Computed properties of RbZnAlBr6 (P312)

RbZnAlBr6 was modelled from RbCdInCl6 (P312) by replacing Cl by Br, then replacing Cd by Zn, then replacing In by Al.

We optimised the atoms and lattice with plane-wave r2SCAN, keeping the symmetry. For comparison we relaxed it with the hybrid HSE06, PBEsol and r2SCAN+D3(BJ)+SOC.

Computing times, on virtual CPUs of a shared AMD EPYC server
Method | k-points | One run
r2SCAN | 5×5×4 | 46 s on 1 CPU
PBEsol | 5×5×4 | 29 s on 1 CPU
r2SCAN+D3(BJ)+SOC | 5×5×4 | 55 s on 2 CPUs
RS-DDH | 3×3×2 | 55 s on 1 CPU
HSE06 | 3×3×2 | 72 s on 1 CPU
One run is the wall time to compute the 9-atom cell from scratch, at fixed geometry with those k-points, plus any analysis of its bands, orbitals and charges, which differs between methods. One run of RS-DDH leaves out the run for its permittivity. Semilocal runs correct the energies, forces and stresses of HSE06 for a coarse k-mesh, and a single run's time leaves them out.

The formation energy's elemental references include the Br2 molecule. The HSE06 k-mesh is coarse, which can put its gap about 0.05 eV off.

The crystal is trigonal (P312). Its primitive cell in POSCAR format:
RbZnAlBr6
1.0
6.6364 0 0
-3.3182 5.7473 0
0 0 7.783
Br Rb Zn Al
6 1 1 1
Direct
0.3716 0.0116 0.6868
0.9884 0.36 0.6868
0.64 0.6284 0.6868
0.9884 0.6284 0.3132
0.64 0.0116 0.3132
0.3716 0.36 0.3132
0 0 0
0.3333 0.6667 0.5
0.6667 0.3333 0.5

Rb has 6 Br at 3.44 Å; Al has 6 Br at 2.52 Å; Zn has 6 Br at 2.61 Å.

Property | r2SCAN | HSE06 | PBEsol | r2SCAN+D3(BJ)+SOC
Band gap (eV) | 4.13 | 4.65 | 3.45 | 4.09
Formation energy (eV/atom) | −1.445 | −1.348 | −1.301 | −1.495
Volume per atom (Å³) | 32.98 | 33.49 | 32.22 | 32.05
Mean static permittivity | 7.3 | n/a | 7.5 | n/a
Bulk modulus (GPa) | n/a | 16 | 17 | n/a
Harmonic-mean electron mass (m_e) | 0.399 | 0.374 | 0.354 | 0.393
Mean electronic permittivity | 3.01 | n/a | 3.28 | n/a
Shear modulus (GPa) | n/a | 7 | 8 | n/a

In r2SCAN the gap is nearly direct; the valence edge is mainly Br p. The hybrid RS-DDH in a DFT program disagrees on the band gap, giving 5.96 eV.

At 0 K, r2SCAN finds no imaginary vibration at the zone centre.